Trigonal TiWNbC3 from first principles

TiWNbC3 was built from TiTaNbC3 (P3m1; itself made from TaC by substitution) by replacing Ta by W.

How was it computed?
VASP relaxed the cell in PBE, with PBE PAW potentials (C, Ti_sv, Nb_sv, W_sv), a 520 eV cutoff, Gaussian smearing of 0.1 eV. A copy was also relaxed with the machine-learned potential PET-OMAD-S.

Computing times, on virtual CPUs of a shared server
Method | k-points | One run
PBE (VASP) | 15×15×5 | not given
r2SCAN (GPAW) | 15×15×5 | 6.5 min on 2 CPUs
PET-OMAD-S | n/a | under 1 s on 1 CPU
One run is the wall time to compute the 6-atom cell from scratch, at fixed geometry with those k-points, plus any analysis of its bands, orbitals and charges, which differs between methods.

The formation energy's elemental references include diamond-cubic C. The plasma energy is the unscreened one, from the bands' slopes on the Fermi surface, which was sampled on a fine grid of its own, and not on the k-mesh. It is not the plasmon's energy, which is shifted by transitions between bands. Among metals that have been measured, Drude fits to optical data mostly come within 10% of such values for simple and noble metals. They are up to about 40% lower for transition metals and their compounds, and lower still for strongly correlated ones. The mean over directions is a root mean square. Spin-orbit coupling can matter with W: in tests on metals with 5d elements, it lowered the plasma energy by 5% typically and 17% at most. The product ρλ of resistivity and mean free path follows from the Fermi surface alone, which was sampled on a fine grid of its own, and not on the k-mesh. It assumes one mean free path λ for all electrons, and gives neither ρ nor λ by itself. The smaller it is, the less resistivity a thin film's or wire's surfaces add. As a guide to real films it is rough: among metals that have been measured, fits to resistivity against thickness match it for some, and are larger for most, at times tenfold. The mean over directions is a harmonic one. Spin-orbit coupling can matter with W: in tests on W and Pt, it raised ρλ by 10 to 25%.

Where are the atoms?
Trigonal, P3m1 (No. 156), with a = 3.107 Å, c = 7.627 Å
C 1b (1/3, 2/3, 0.828), 1a (0, 0, 0.500), 1c (2/3, 1/3, 0.173)
Ti 1c (2/3, 1/3, 0.664)
Nb 1a (0, 0, 0.999)
W 1b (1/3, 2/3, 0.336)

What is known of its stability?
At 0 K, PET-OMAD-S finds it unstable, with imaginary vibration in a supercell of 24 atoms (down to 113i cm⁻¹).

What does the calculation predict?
Property | PBE | PET-OMAD-S
Formation energy (eV/atom) | −0.492 | −0.521
Volume per atom (Å³) | 10.63 | 10.38
Drude plasma energy (mean over directions), in eV | 5.47 | n/a
Resistivity times mean free path, ρλ (mean over directions), in 10⁻¹⁶ Ω m² | 10.0 | n/a

It has no band gap in PBE, and the states at the Fermi level are mainly W d, Nb d and Ti d.